Relaxed structures: W2MoVS8

One point defect at a time was put into W2MoVS8: S vacancy (site 2 of 4); S vacancy (site 4 of 4). The perfect cell has 24 atoms. Its lattice was held, and the atoms relaxed.

A neutral S vacancy (site 2 of 4) in W2MoVS8 (Imm2), 24-atom cell, relaxed in r2SCAN+D3(BJ):
23
Lattice="6.3398 0 0 -3.1699 0 -5.4949 -1.5849 12.1611 2.7474" pbc="T T T"
S 0.001 1.473 -3.675
W -3.171 6.082 -3.657
W 0 6.077 -3.656
V -3.042 12.107 -1.9
V -0.126 12.107 -1.9
Mo 3.17 0.01 -1.753
S -0.003 4.515 -1.827
S 3.172 4.516 -1.83
S 0.004 7.632 -1.822
S 3.164 7.633 -1.821
S -1.584 10.589 -0.966
S 1.586 11.058 -0.996
S 1.567 1.521 -0.86
S 4.774 1.521 -0.86
W -1.585 6.077 -0.909
W 1.584 6.068 -0.909
S 1.582 4.516 0.927
S 4.757 4.519 0.925
S 1.585 7.634 0.915
S 4.753 7.636 0.922
Mo -1.584 12.119 0.936
S 0.044 10.594 1.846
S 3.127 10.594 1.846

A neutral S vacancy (site 2 of 4) in W2MoVS8 (Imm2), 24-atom cell, relaxed in rVV10:
23
Lattice="6.4306 0 0 -3.2153 0 -5.5755 -1.6077 12.2273 2.7878" pbc="T T T"
S 0 1.498 -3.727
W -3.216 6.112 -3.711
W 0 6.108 -3.711
S -0.002 4.522 -1.855
S 3.217 4.522 -1.858
V -3.088 12.177 -1.922
V -0.126 12.177 -1.922
Mo 3.216 0.013 -1.778
S 0.005 7.687 -1.85
S 3.21 7.687 -1.849
S -1.607 10.638 -0.98
S 1.608 11.119 -1.009
S 1.588 1.544 -0.872
S 4.843 1.543 -0.872
W -1.608 6.107 -0.923
W 1.607 6.098 -0.924
S 1.605 4.523 0.94
S 4.825 4.526 0.937
S 1.608 7.688 0.927
S 4.822 7.69 0.934
Mo -1.607 12.187 0.948
S 0.04 10.642 1.873
S 3.175 10.642 1.873

A neutral S vacancy (site 4 of 4) in W2MoVS8 (Imm2), 24-atom cell, spin-polarized, relaxed in r2SCAN+D3(BJ):
23
Lattice="6.3398 0 0 -3.1699 0 -5.4949 -1.5849 12.1611 2.7474" pbc="T T T"
S 0.01 1.475 -3.739
S 3.16 1.475 -3.739
W -3.17 6.083 -3.662
W 0 6.086 -3.663
Mo -0.005 0.009 -1.86
Mo 3.175 0.009 -1.86
S 0.002 4.526 -1.831
S 3.168 4.525 -1.83
S -0.001 7.642 -1.831
S 3.171 7.642 -1.832
V 0 12.132 -1.845
V -3.17 12.1 -1.745
S 4.755 1.513 -0.905
W -1.585 6.084 -0.914
W 1.585 6.088 -0.914
S -1.588 10.63 -0.904
S 1.588 10.629 -0.904
S 1.586 4.526 0.915
S 4.754 4.525 0.917
S 1.582 7.644 0.918
S 4.757 7.643 0.917
S 3.17 10.646 1.83
S 0 10.78 1.892

A neutral S vacancy (site 4 of 4) in W2MoVS8 (Imm2), 24-atom cell, spin-polarized, relaxed in rVV10:
23
Lattice="6.4306 0 0 -3.2153 0 -5.5755 -1.6077 12.2273 2.7878" pbc="T T T"
S 0.003 1.495 -3.791
S 3.212 1.495 -3.791
W -3.215 6.112 -3.718
W 0.001 6.116 -3.719
Mo 0.001 0.018 -1.881
Mo 3.214 0.018 -1.881
S 0.002 4.532 -1.861
S 3.214 4.531 -1.859
S 0 7.695 -1.86
S 3.216 7.696 -1.862
V 0 12.198 -1.872
V -3.216 12.169 -1.781
S 4.822 1.539 -0.917
W -1.607 6.115 -0.93
W 1.608 6.118 -0.93
S -1.613 10.686 -0.914
S 1.612 10.686 -0.914
S 1.609 4.531 0.926
S 4.823 4.531 0.928
S 1.605 7.697 0.929
S 4.826 7.697 0.929
S 3.215 10.698 1.861
S 0 10.823 1.926
